Computed properties of NiRhCu8 (P2/m)

This crystal was built from NiCu4 (R-3m) by replacing 50% of the Ni by Rh in an ordered pattern.

Method
Our DFT code relaxed the cell in PBEsol, with our DFT code's soft PAW datasets, plane waves to 420 eV, Gaussian smearing of 0.1 eV. A copy was also relaxed with the hybrid HSE06 (our DFT code), the machine-learned potential PET-OMat-S and the hybrid HISS (our DFT code).

Computing times, on virtual CPUs of a shared AMD EPYC server
Method | k-points | One run
PBEsol (our DFT code) | 12×7×3 | 65 s on 1 CPU
r2SCAN (our DFT code) | 12×7×3 | 63 s on 1 CPU
HISS (our DFT code) | 11×7×3 | 2.3 min on 6 CPUs
HSE06 (our DFT code) | 11×7×3 | 2.5 min on 6 CPUs
PET-OMat-S | n/a | under 1 s on 1 CPU
One run is the wall time to compute the 10-atom cell from scratch, at fixed geometry with those k-points, plus any analysis of its bands, orbitals and charges, which differs between methods.

The properties listed below are for a state with no moment on Ni. HSE06 tends to make a metal's bands too wide and its moments too large, so a GGA is often nearer to measurement. HISS tends to make a metal's bands too wide and its moments too large, so a GGA is often nearer to measurement. HISS is a doubly range-separated hybrid on PBE, with exact exchange only at middle range. The density of states is a broadened average over interpolated bands, and can be 20% or more from the value at the Fermi level itself.

Structure
The crystal is monoclinic (P2/m). Its primitive cell in fractional coordinates:
a, b, c = 2.545, 4.37, 10.412 Å; α, β, γ = 97.41°, 90°, 90°
Rh 0 0 0
Ni 0.5 0.5 0
Cu 0 0.801 0.4017
Cu 0.5 0.3024 0.3998
Cu 0 0.199 0.5983
Cu 0.5 0.6976 0.6002
Cu 0.5 0.0982 0.7956
Cu 0 0.5921 0.7987
Cu 0.5 0.9018 0.2044
Cu 0 0.4079 0.2013

Properties
Property | PBEsol | HSE06 | PET-OMat-S | HISS
Formation energy (eV/atom) | 0.013 | 0.024 | 0.012 | n/a
Volume per atom (Å³) | 11.48 | 11.97 | 11.96 | 11.92
Bulk modulus (GPa) | 186 | 150 | 157 | n/a
Density of states within 0.4 eV of E_F (states/eV per atom) | 0.57 | 0.32 | n/a | 0.28
Shear modulus (GPa) | 69 | 58 | 59 | n/a
Debye temperature from elasticity (K) | 394 | 365 | 369 | n/a

It has no band gap in PBEsol, and the states at the Fermi level are mainly Rh d, Ni d and Cu d. It has none in HISS or HSE06 either. TM in the program VASP has no result, as its relaxation didn't settle in 14 steps.

Stability
At 0 K, PBEsol finds no imaginary vibration at the zone centre. Its PBEsol energy of mixing from NiCu4 and RhCu4 in the R-3m structure is −6 meV/atom.